Relaxed structures: TiSnS3Se

One point defect at a time was put into strained TiSnS3Se: S vacancy (site 1 of 3); O interstitial. The perfect cell has 24 atoms. Its lattice was held, and the atoms relaxed.

A neutral S vacancy (site 1 of 3) in TiSnS3Se (P3m1), under +1.6% of biaxial strain in the (0001) plane, 24-atom cell, relaxed in PBE+D3(BJ):
23
Lattice="7.2305 0 0 -3.6153 6.2618 0 0 0 11.4315" pbc="T T T"
Sn 0.288 1.915 0.626
S 3.665 4.141 1.423
S 5.146 1.027 1.504
S -0.128 4.414 1.505
Se 7.182 0.037 4.239
Se 1.744 3.121 4.233
Se 3.537 0.051 4.271
Se 5.335 3.177 4.272
Ti 1.661 5.339 5.734
Ti 0.034 2.104 5.823
Ti -1.91 5.147 5.833
Ti 3.571 2.157 5.858
S 1.741 1.081 7.089
S 5.372 1.054 7.066
S -0.04 4.205 7.059
S 3.552 4.207 7.094
S 0.037 6.235 9.836
S -1.447 2.918 9.918
S 1.837 3.074 9.987
S -3.556 6.255 9.985
Sn 3.806 2.143 11.151
Sn -1.765 5.018 11.151
Sn 1.836 5.196 11.424

A neutral O interstitial in TiSnS3Se (P3m1), under +1.6% of biaxial strain in the (0001) plane, 24-atom cell, relaxed in PBE+D3(BJ):
25
Lattice="7.2305 0 0 -3.6153 6.2618 0 0 0 11.4315" pbc="T T T"
S 1.891 1.044 1.447
S 5.555 0.975 1.374
S 0.085 4.14 1.43
S 3.695 4.165 1.442
Se 4.788 2.241 4.051
Se 3.763 0.09 4.243
Se 0.025 0.11 4.368
Se 1.756 3.257 4.423
O -1.216 4.007 4.841
Ti -0.348 2.456 5.612
Ti -1.887 5.375 5.84
Ti 1.786 5.257 6.025
Ti 3.375 2.13 6.131
S 5.388 1.207 7.14
S 1.629 1.132 7.177
S 3.672 4.264 7.174
S 0.073 4.331 7.271
S 3.684 0.003 9.882
S -1.725 3.131 9.88
S 1.915 3.114 9.863
S -3.507 6.243 9.857
Sn 0.1 2.072 11.333
Sn 1.897 5.187 11.325
Sn 3.714 2.071 11.385
Sn -1.719 5.206 11.389
